Relaxed structures: Ti5S4

In Ti5S4, one S atom in 12 was replaced by N, Cl or Se. All runs used one cell of 27 atoms, in which the atoms and the lattice relaxed.

Ti5S4 (I4/m), relaxed in HSE06:
{"group": "I4/m", "cell": {"a": 9.318, "c": 3.333}, "sites": [["S", "8h", 0.0605, 0.7367, 0], ["Ti", "2a", 0, 0, 0], ["Ti", "8h", 0.1294, 0.1991, 0.5]]}

Ti5S4 (I4/m), relaxed in HSE12s:
{"group": "I4/m", "cell": {"a": 9.297, "c": 3.335}, "sites": [["S", "8h", 0.06, 0.7367, 0], ["Ti", "2a", 0, 0, 0], ["Ti", "8h", 0.1303, 0.1989, 0.5]]}

N substituting for S in Ti5S4 (I4/m), 1 in 12, relaxed in r2SCAN:
27
Lattice="-4.6585 -4.6637 4.9969 -4.6952 4.701 -4.9969 -4.6585 -4.6637 -4.9969" pbc="T T T"
Ti -9.343 0.035 -9.979
S -8.727 -2.406 -6.663
N -7.362 0.572 -6.663
Ti -7.368 -0.941 -5.191
S -11.525 -4.039 -5
S -5.248 -2.218 -4.975
Ti -10.528 -1.821 -4.99
S -8.694 -2.366 -3.382
Ti -6.56 -3.523 -3.322
Ti -9.343 0.035 -3.346
S -6.866 0.625 -3.328
Ti -5.87 2.843 -3.338
Ti -3.392 -2.885 -3.214
Ti -12.027 -5.605 -3.137
Ti -8.141 -7.482 -1.666
S -7.157 -5.267 -1.666
Ti -4.736 -4.678 -1.666
S -5.276 -2.217 -1.666
Ti -10.552 -1.924 -1.666
Ti -7.464 -1.144 -1.666
Ti -1.892 1.176 -1.666
Ti -3.392 -2.885 -0.117
Ti -6.56 -3.523 -0.009
S -2.444 -0.61 -0.025
S -8.694 -2.366 0.05
S -5.248 -2.218 1.644
S -7.103 -5.274 1.69

N substituting for S in Ti5S4 (I4/m), 1 in 12, relaxed in PBEsol:
27
Lattice="-4.6398 -4.6003 4.9157 -4.6722 4.633 -4.9157 -4.6398 -4.6003 -4.9157" pbc="T T T"
S -8.699 -2.398 -6.554
N -7.325 0.575 -6.554
Ti -7.353 -0.96 -5.081
S -11.478 -3.999 -4.93
S -5.198 -2.159 -4.896
Ti -10.48 -1.806 -4.914
Ti -6.517 -3.446 -3.289
S -8.679 -2.368 -3.334
Ti -9.301 0.028 -3.278
S -6.839 0.601 -3.263
Ti -5.84 2.794 -3.279
Ti -3.401 -2.836 -3.178
Ti -11.993 -5.56 -3.112
Ti -8.104 -7.36 -1.639
S -7.122 -5.166 -1.639
Ti -4.711 -4.609 -1.639
S -5.243 -2.16 -1.639
Ti -10.505 -1.952 -1.639
Ti -7.446 -1.154 -1.639
Ti -1.866 1.172 -1.639
Ti -3.401 -2.836 -0.099
Ti -6.517 -3.446 0.012
S -2.426 -0.601 -0.032
Ti -9.301 0.028 0.001
S -8.679 -2.368 0.056
S -5.198 -2.159 1.619
S -7.066 -5.201 1.671

N substituting for S in Ti5S4 (I4/m), 1 in 12, relaxed in HSE06:
27
Lattice="-4.6042 -4.632 4.9464 -4.6859 4.7145 -4.9464 -4.6042 -4.632 -4.9464" pbc="T T T"
Ti -9.281 0.083 -9.862
S -8.68 -2.361 -6.595
N -7.313 0.543 -6.595
Ti -7.274 -0.925 -5.15
S -11.39 -4.003 -4.95
S -5.173 -2.205 -4.911
Ti -10.49 -1.742 -4.949
S -8.641 -2.298 -3.356
Ti -6.54 -3.467 -3.283
Ti -9.281 0.083 -3.329
S -6.785 0.629 -3.294
Ti -5.885 2.89 -3.295
Ti -3.318 -2.89 -3.177
Ti -11.878 -5.557 -3.094
Ti -8.012 -7.458 -1.649
S -7.11 -5.2 -1.649
Ti -4.687 -4.652 -1.649
S -5.21 -2.205 -1.649
Ti -10.479 -1.788 -1.649
Ti -7.387 -1.136 -1.649
Ti -1.904 1.225 -1.649
Ti -3.318 -2.89 -0.121
Ti -6.54 -3.467 -0.014
S -2.461 -0.567 -0.021
S -8.641 -2.298 0.059
S -5.173 -2.205 1.614
S -7.065 -5.199 1.67

N substituting for S in Ti5S4 (I4/m), 1 in 12, relaxed in HSE12s:
27
Lattice="-4.5885 -4.6182 4.9452 -4.6757 4.7062 -4.9452 -4.5885 -4.6182 -4.9452" pbc="T T T"
Ti -9.256 0.09 -9.857
S -8.656 -2.347 -6.594
N -7.298 0.539 -6.594
Ti -7.251 -0.922 -5.151
S -11.353 -3.988 -4.944
S -5.159 -2.197 -4.906
Ti -10.461 -1.732 -4.947
S -8.613 -2.284 -3.357
Ti -6.522 -3.454 -3.276
Ti -9.256 0.09 -3.33
S -6.765 0.63 -3.298
Ti -5.872 2.886 -3.295
Ti -3.299 -2.881 -3.174
Ti -11.84 -5.54 -3.091
Ti -7.983 -7.441 -1.648
S -7.087 -5.185 -1.648
Ti -4.675 -4.639 -1.648
S -5.191 -2.198 -1.648
Ti -10.454 -1.774 -1.648
Ti -7.362 -1.132 -1.648
Ti -1.902 1.231 -1.648
Ti -3.299 -2.881 -0.123
Ti -6.522 -3.454 -0.02
S -2.456 -0.56 -0.016
S -8.613 -2.284 0.06
S -5.159 -2.197 1.61
S -7.045 -5.178 1.665

Cl substituting for S in Ti5S4 (I4/m), 1 in 12, relaxed in r2SCAN:
27
Lattice="-4.6815 -4.7108 5.0281 -4.68 4.7093 -5.0281 -4.6815 -4.7108 -5.0281" pbc="T T T"
S -8.774 -2.461 -6.704
Ti -9.344 -0.004 -6.704
Cl -6.793 0.557 -6.704
Ti -4.685 -4.709 -5.026
S -11.58 -4.128 -5.013
S -5.269 -2.237 -5.027
Ti -10.549 -1.872 -5.021
Ti -7.511 -1.228 -4.984
Ti -12.192 -5.939 -3.396
Ti -3.496 -2.833 -3.354
S -6.899 0.583 -3.367
Ti -5.868 2.838 -3.359
Ti -6.559 -3.512 -3.347
S -8.795 -2.477 -3.331
Ti -8.171 -7.549 -1.676
S -7.139 -5.304 -1.676
S -5.253 -2.257 -1.676
Ti -10.563 -1.822 -1.676
Ti -7.49 -1.193 -1.676
Ti -1.87 1.196 -1.676
Ti -6.559 -3.512 -0.005
Ti -3.496 -2.833 0.002
S -8.795 -2.477 -0.021
S -2.477 -0.571 0.009
S -7.159 -5.282 1.667
Ti -4.685 -4.709 1.674
S -5.269 -2.237 1.675

Cl substituting for S in Ti5S4 (I4/m), 1 in 12, relaxed in PBEsol:
27
Lattice="-4.6437 -4.6648 4.9425 -4.6407 4.6617 -4.9425 -4.6437 -4.6648 -4.9425" pbc="T T T"
S -8.721 -2.459 -6.59
Ti -9.271 -0.007 -6.59
Cl -6.745 0.553 -6.59
Ti -4.647 -4.663 -4.941
S -11.474 -4.102 -4.931
S -5.213 -2.201 -4.939
Ti -10.468 -1.86 -4.935
Ti -7.449 -1.216 -4.913
Ti -12.093 -5.881 -3.325
Ti -6.501 -3.477 -3.291
Ti -3.464 -2.804 -3.301
S -8.727 -2.466 -3.279
S -6.83 0.563 -3.306
Ti -5.825 2.805 -3.302
Ti -8.102 -7.473 -1.647
S -7.092 -5.24 -1.647
S -5.2 -2.217 -1.647
Ti -10.475 -1.815 -1.647
Ti -7.428 -1.187 -1.647
Ti -1.854 1.192 -1.647
Ti -6.501 -3.477 -0.004
Ti -3.464 -2.804 0.006
S -8.727 -2.466 -0.016
S -2.467 -0.558 0.006
S -7.111 -5.223 1.641
Ti -4.647 -4.663 1.646
S -5.213 -2.201 1.644

Cl substituting for S in Ti5S4 (I4/m), 1 in 12, relaxed in HSE06:
27
Lattice="-4.6452 -4.6819 4.9831 -4.6481 4.6849 -4.9831 -4.6452 -4.6819 -4.9831" pbc="T T T"
S -8.735 -2.454 -6.644
Ti -9.276 -0.001 -6.644
Cl -6.73 0.537 -6.644
Ti -4.649 -4.68 -4.98
S -11.482 -4.124 -4.97
S -5.207 -2.217 -4.983
Ti -10.5 -1.85 -4.977
Ti -7.455 -1.241 -4.943
Ti -12.1 -5.923 -3.362
Ti -6.512 -3.461 -3.317
Ti -3.435 -2.822 -3.323
S -8.753 -2.463 -3.302
S -6.837 0.558 -3.335
Ti -5.855 2.832 -3.328
Ti -8.08 -7.509 -1.661
S -7.098 -5.246 -1.661
S -5.189 -2.235 -1.661
Ti -10.517 -1.802 -1.661
Ti -7.433 -1.21 -1.661
Ti -1.856 1.212 -1.661
Ti -6.512 -3.461 -0.005
Ti -3.435 -2.822 0.001
S -8.753 -2.463 -0.021
S -2.473 -0.543 0.01
S -7.118 -5.225 1.651
Ti -4.649 -4.68 1.658
S -5.207 -2.217 1.661

Cl substituting for S in Ti5S4 (I4/m), 1 in 12, relaxed in HSE12s:
27
Lattice="-4.6274 -4.6718 4.9838 -4.6349 4.6792 -4.9838 -4.6274 -4.6718 -4.9838" pbc="T T T"
S -8.705 -2.44 -6.645
Ti -9.244 0.004 -6.645
Cl -6.701 0.535 -6.645
Ti -4.631 -4.669 -4.981
S -11.439 -4.114 -4.97
S -5.187 -2.215 -4.984
Ti -10.471 -1.838 -4.978
Ti -7.426 -1.24 -4.943
Ti -12.054 -5.911 -3.364
Ti -6.492 -3.447 -3.319
Ti -3.414 -2.818 -3.32
S -8.725 -2.452 -3.301
S -6.811 0.558 -3.336
Ti -5.844 2.834 -3.329
Ti -8.041 -7.495 -1.661
S -7.075 -5.231 -1.661
S -5.17 -2.233 -1.661
Ti -10.489 -1.793 -1.661
Ti -7.407 -1.208 -1.661
Ti -1.853 1.213 -1.661
Ti -6.492 -3.447 -0.004
Ti -3.414 -2.818 -0.002
S -8.725 -2.452 -0.021
S -2.467 -0.538 0.009
S -7.094 -5.21 1.652
Ti -4.631 -4.669 1.658
S -5.187 -2.215 1.662

Se substituting for S in Ti5S4 (I4/m), 1 in 12, relaxed in r2SCAN:
27
Lattice="-4.6831 -4.7303 5.0618 -4.679 4.7261 -5.0618 -4.6831 -4.7303 -5.0618" pbc="T T T"
S -8.777 -2.468 -6.749
Ti -9.355 -0.008 -6.749
Se -6.738 0.549 -6.749
Ti -4.687 -4.726 -5.052
S -11.591 -4.136 -5.066
S -5.283 -2.276 -5.062
Ti -10.556 -1.88 -5.063
Ti -7.503 -1.228 -5.03
Ti -12.186 -5.958 -3.406
Ti -6.564 -3.539 -3.368
Ti -3.507 -2.843 -3.393
S -8.782 -2.464 -3.36
S -6.908 0.595 -3.37
Ti -5.873 2.851 -3.374
Ti -8.185 -7.581 -1.687
S -7.15 -5.33 -1.687
S -5.271 -2.276 -1.687
Ti -10.532 -1.81 -1.687
Ti -7.487 -1.189 -1.687
Ti -1.879 1.189 -1.687
Ti -6.564 -3.539 -0.007
Ti -3.507 -2.843 0.018
S -8.782 -2.464 -0.014
S -2.474 -0.585 0.011
S -7.157 -5.316 1.677
Ti -4.687 -4.726 1.677
S -5.283 -2.276 1.687

Se substituting for S in Ti5S4 (I4/m), 1 in 12, relaxed in PBEsol:
27
Lattice="-4.6432 -4.6893 4.9727 -4.6375 4.6835 -4.9727 -4.6432 -4.6893 -4.9727" pbc="T T T"
S -8.716 -2.463 -6.63
Ti -9.273 -0.01 -6.63
Se -6.66 0.528 -6.63
Ti -4.648 -4.685 -4.963
S -11.48 -4.115 -4.976
S -5.224 -2.242 -4.972
Ti -10.47 -1.869 -4.972
Ti -7.439 -1.224 -4.941
Ti -12.083 -5.913 -3.346
Ti -6.507 -3.503 -3.307
Ti -3.469 -2.815 -3.331
S -8.721 -2.459 -3.3
S -6.837 0.574 -3.312
Ti -5.827 2.821 -3.316
Ti -8.112 -7.513 -1.658
S -7.099 -5.271 -1.658
S -5.21 -2.242 -1.658
Ti -10.45 -1.799 -1.658
Ti -7.423 -1.186 -1.658
Ti -1.863 1.185 -1.658
Ti -6.507 -3.503 -0.009
Ti -3.469 -2.815 0.015
S -8.721 -2.459 -0.015
S -2.465 -0.565 0.011
S -7.108 -5.254 1.647
Ti -4.648 -4.685 1.648
S -5.224 -2.242 1.657

Se substituting for S in Ti5S4 (I4/m), 1 in 12, relaxed in HSE06:
27
Lattice="-4.6377 -4.6958 5.0184 -4.6477 4.7056 -5.0184 -4.6377 -4.6958 -5.0184" pbc="T T T"
S -8.728 -2.447 -6.691
Ti -9.278 0.007 -6.691
Se -6.661 0.533 -6.691
Ti -4.642 -4.693 -5.008
S -11.473 -4.121 -5.022
S -5.212 -2.251 -5.019
Ti -10.503 -1.843 -5.02
Ti -7.435 -1.238 -4.99
Ti -12.073 -5.934 -3.374
Ti -3.442 -2.831 -3.366
Ti -6.51 -3.48 -3.34
S -8.729 -2.441 -3.331
S -6.835 0.574 -3.342
Ti -5.865 2.853 -3.344
Ti -8.072 -7.534 -1.673
S -7.102 -5.26 -1.673
S -5.199 -2.248 -1.673
Ti -10.476 -1.777 -1.673
Ti -7.42 -1.199 -1.673
Ti -1.871 1.212 -1.673
Ti -6.51 -3.48 -0.006
Ti -3.442 -2.831 0.02
S -8.729 -2.441 -0.015
S -2.469 -0.553 0.009
S -7.107 -5.249 1.664
Ti -4.642 -4.693 1.662
S -5.212 -2.251 1.674

Se substituting for S in Ti5S4 (I4/m), 1 in 12, relaxed in HSE12s:
27
Lattice="-4.6244 -4.687 5.0187 -4.6343 4.6968 -5.0187 -4.6244 -4.687 -5.0187" pbc="T T T"
S -8.706 -2.44 -6.692
Ti -9.251 0.008 -6.692
Se -6.641 0.528 -6.692
Ti -4.628 -4.685 -5.009
S -11.44 -4.116 -5.023
S -5.195 -2.249 -5.019
Ti -10.48 -1.839 -5.019
Ti -7.414 -1.241 -4.991
Ti -12.038 -5.928 -3.374
Ti -3.425 -2.826 -3.365
Ti -6.492 -3.469 -3.34
S -8.706 -2.434 -3.33
S -6.815 0.571 -3.342
Ti -5.855 2.848 -3.346
Ti -8.042 -7.52 -1.673
S -7.083 -5.248 -1.673
S -5.183 -2.246 -1.673
Ti -10.454 -1.775 -1.673
Ti -7.397 -1.2 -1.673
Ti -1.866 1.215 -1.673
Ti -6.492 -3.469 -0.005
Ti -3.425 -2.826 0.019
S -8.706 -2.434 -0.016
S -2.462 -0.549 0.009
S -7.087 -5.236 1.664
Ti -4.628 -4.685 1.663
S -5.195 -2.249 1.674
